Ca2InTaO6 (P4/mmm)

Ca2InTaO6 was derived from Pb2InTaO6 (P4/mmm; itself made from PbTiO3 by substitution) by replacing Pb by Ca.

Method
We optimised the atoms and lattice with plane-wave PBE in our DFT code, keeping the symmetry. We then ran the hybrid HSE06@PBE (GPAW) on the result. For comparison we relaxed it with the machine-learned potential MACE-MPA-0.

Computing times, on virtual CPUs of a shared Intel Xeon (Granite Rapids) server
Method | k-points | One run
PBE (our DFT code) | 7×7×3 | 11 s on 1 CPU
r2SCAN+rVV10 (our DFT code) | 7×7×3 | 29 s on 1 CPU
HSE06@PBE (GPAW) | 4×4×2 | not given
MACE-MPA-0 | n/a | under 1 s on 1 CPU
One run is the wall time to compute the 10-atom cell from scratch, at fixed geometry with those k-points, plus any analysis of its bands, orbitals and charges, which differs between methods.

A machine-learned potential finds that this structure, once disturbed, distorts and gains at least 147 meV per atom.

Structure
The crystal is tetragonal (P4/mmm). Its primitive cell in JSON:
{"lattice_angstrom": [[4.0685, 0.0, 0.0], [0.0, 4.0685, 0.0], [0.0, 0.0, 8.2664]], "species": ["O", "O", "O", "O", "O", "O", "In", "Ta", "Ca", "Ca"], "fractional": [[0.0, 0.5, 0.0], [0.5, 0.0, 0.0], [0.5, 0.5, 0.7355], [0.0, 0.5, 0.5], [0.5, 0.0, 0.5], [0.5, 0.5, 0.2645], [0.5, 0.5, 0.0], [0.5, 0.5, 0.5], [0.0, 0.0, 0.7885], [0.0, 0.0, 0.2115]]}

Properties
Property | Method and value
Band gap (eV) | PBE gives 1.29, HSE06@PBE gives 2.95
Formation energy (eV/atom) | PBE gives −2.471, MACE-MPA-0 gives −2.651
Volume per atom (Å³) | PBE gives 13.68, MACE-MPA-0 gives 13.76
Highest TO phonon at Γ (cm⁻¹) | PBE gives 795, MACE-MPA-0 gives 801

In PBE the gap is indirect; the valence edge is mainly O p; the conduction edge is mainly Ta d.

Stability
At 0 K, PBE finds it unstable, with imaginary vibration at the zone centre (down to 166i cm⁻¹).